Relaxed structures: In4AlAs2Sb3

Films of In4AlAs2Sb3 with (11-20) faces were cut to different thicknesses. Each has the bulk's composition, and bare surfaces. Indices refer to the conventional cell of the ordered crystal (R3m). The in-plane lattice was held at the bulk's, and all atoms relaxed.

In4AlAs2Sb3 (R3m), relaxed in PBE:
{"group": "R3m", "cell": {"a": 4.51, "c": 55.22}, "sites": [["Al", "3a", 0, 0, 0.0002], ["As", "3a", 0, 0, 0.5505], ["As", "3a", 0, 0, 0.7493], ["In", "3a", 0, 0, 0.2022], ["In", "3a", 0, 0, 0.4009], ["In", "3a", 0, 0, 0.5989], ["In", "3a", 0, 0, 0.7977], ["Sb", "3a", 0, 0, 0.1503], ["Sb", "3a", 0, 0, 0.3487], ["Sb", "3a", 0, 0, 0.9515]]}

The (11-20) surface of In4AlAs2Sb3 (R3m), 4.5 Å film, relaxed in PBE:
20
Lattice="18.59 0 0 -1.0941 7.7343 0 0 0 15.2549" pbc="T T F"
Sb 15.542 3.335 6.063
Sb 7.834 4.844 6.056
As 12.241 0.206 6.325
As 4.534 1.748 6.327
Sb 0.047 6.389 6.279
In 14.599 0.944 7.31
In 6.896 2.461 7.32
Al 17.821 4.03 7.288
In 10.311 5.595 7.289
In 2.574 7.185 7.362
In 3.121 3.318 7.893
In 14.052 4.811 7.945
In 6.349 6.328 7.935
Al 18.368 0.163 7.967
In 10.858 1.728 7.966
As 11.694 4.074 8.93
As 3.987 5.616 8.928
Sb 0.594 2.522 8.976
Sb 8.381 0.977 9.199
Sb 14.995 7.202 9.192

The (11-20) surface of In4AlAs2Sb3 (R3m), 6.8 Å film, relaxed in PBE:
30
Lattice="18.59 0 0 -1.0941 7.7343 0 0 0 17.5098" pbc="T T F"
Sb 15.345 3.594 6.121
Sb 7.646 5.09 6.115
As 12.041 0.391 6.333
As 4.299 1.925 6.341
Sb -0.093 6.545 6.313
In 14.577 0.958 6.851
In 6.845 2.469 6.859
Al 17.818 4.047 7.025
In 10.338 5.596 6.954
In 2.624 7.139 6.994
Sb 8.377 0.99 8.755
In 11.258 1.355 8.755
Sb 0.596 2.49 8.755
In 3.492 2.906 8.755
As 11.681 4.082 8.755
In 14.393 4.409 8.755
As 4.001 5.613 8.755
In 6.715 5.903 8.755
Sb 15.007 7.212 8.755
Al -0.882 7.48 8.755
Al 17.818 4.047 10.485
In 2.624 7.139 10.516
In 10.338 5.596 10.556
In 14.577 0.958 10.659
In 6.845 2.469 10.651
As 12.041 0.391 11.176
As 4.299 1.925 11.169
Sb -0.093 6.545 11.197
Sb 15.345 3.594 11.389
Sb 7.646 5.09 11.395

The (11-20) surface of In4AlAs2Sb3 (R3m), 9.0 Å film, relaxed in PBE:
40
Lattice="18.59 0 0 -1.0941 7.7343 0 0 0 19.7648" pbc="T T F"
Sb 15.397 3.548 6.003
Sb 7.654 5.063 6
Sb -0.119 6.563 6.329
As 12.032 0.393 6.356
As 4.326 1.911 6.362
In 14.54 1.013 6.97
In 6.836 2.528 6.989
Al 17.779 4.089 7.112
In 10.252 5.642 7.084
In 2.541 7.195 7.176
In 14.293 4.513 8.485
In 6.588 6.024 8.495
In 11.18 1.453 8.672
In 3.433 2.995 8.652
Al -0.997 7.593 8.669
Sb 0.565 2.561 8.835
As 11.635 4.144 8.81
As 3.933 5.67 8.85
Sb 8.328 1.045 8.874
Sb 14.921 7.267 8.868
As 4.48 1.803 10.915
Sb 15.469 3.4 10.897
Sb 7.781 4.913 10.891
Sb 0.018 6.428 10.929
As 12.182 0.277 10.955
Al -0.45 3.726 11.095
In 10.633 5.32 11.092
In 2.886 6.863 11.113
In 14.84 0.646 11.28
In 7.135 2.157 11.27
In 3.088 3.327 12.589
Al 18.326 0.222 12.653
In 10.799 1.774 12.681
In 13.993 4.88 12.795
In 6.289 6.395 12.776
Sb 0.428 2.696 13.436
As 11.485 4.26 13.409
As 3.779 5.779 13.403
Sb 8.201 1.195 13.765
Sb 14.85 7.415 13.762
